Computed properties of Cs2MnCl4Br2 (I4/mmm)

This crystal was modelled from K2MnCl4Br2 (I4/mmm) by replacing K by Cs.

We optimised the atoms and lattice with plane-wave PBEsol in VASP, keeping the symmetry. We then ran the hybrid HSE06 (VASP) on the result. For comparison we relaxed it with the machine-learned potential MACE-MPA-0.

Computing times, on virtual CPUs of a shared AMD EPYC server
Method | k-points | One run
PBEsol (VASP) | 5×5×5 | not given
HSE06 (VASP) | 3×3×3 | not given
MACE-MPA-0 | n/a | under 1 s on 1 CPU
PBEsol+DMFT (w2dynamics) | 6×6×6 | 15 min on 8 CPUs
One run is the wall time to compute the 9-atom cell from scratch, at fixed geometry with those k-points, plus any analysis of its bands, orbitals and charges, which differs between methods. DMFT's k-points and times are for primitive cells, which can have fewer atoms, and one run covers its bands and all the iterations of its loop.

The formation energy's elemental references include the Br2 molecule and antiferromagnetic fcc Mn. The spins were started parallel, and another order may lie lower.

data_Cs2MnCl4Br2
_symmetry_space_group_name_H-M 'I4/mmm'
_symmetry_Int_Tables_number 139
_cell_length_a 7.367
_cell_length_b 7.367
_cell_length_c 9.945
_cell_angle_alpha 90
_cell_angle_beta 90
_cell_angle_gamma 90
loop_
_atom_site_label
_atom_site_fract_x
_atom_site_fract_y
_atom_site_fract_z
Cl1 0.2168 0.2168 0
Cs1 0 0.5 0.25
Mn1 0 0 0
Br1 0 0 0.2454

Band gap (eV): PBEsol gives 0.91, HSE06 gives 1.52
Formation energy (eV/atom): PBEsol gives −1.465, MACE-MPA-0 gives −1.526
Spin moment per atom (μB): PBEsol gives 0.33, HSE06 gives 0.33
Volume per atom (Å³): PBEsol gives 29.98, MACE-MPA-0 gives 34.96

In PBEsol the valence edge is mainly Br p and Cl p; the conduction edge is mainly Mn d and Br p. Dynamical mean-field theory (PBEsol+DMFT in w2dynamics; U = 6.8 eV and J = 0.76 eV on Mn d; a static U of 3 eV on Br p and 4 eV on Cl p) describes the paramagnet at 600 K. Such results depend on U and J, and a gap is typically 0.6 eV off. The paramagnet is an insulator, whose states are 5% Mn d just below the gap and 43% just above. It has a gap of about 1.6 eV and unscreened d moments of up to 3.3 μB.

At 0 K, MACE-MPA-0 finds no imaginary vibration in a supercell of 72 atoms.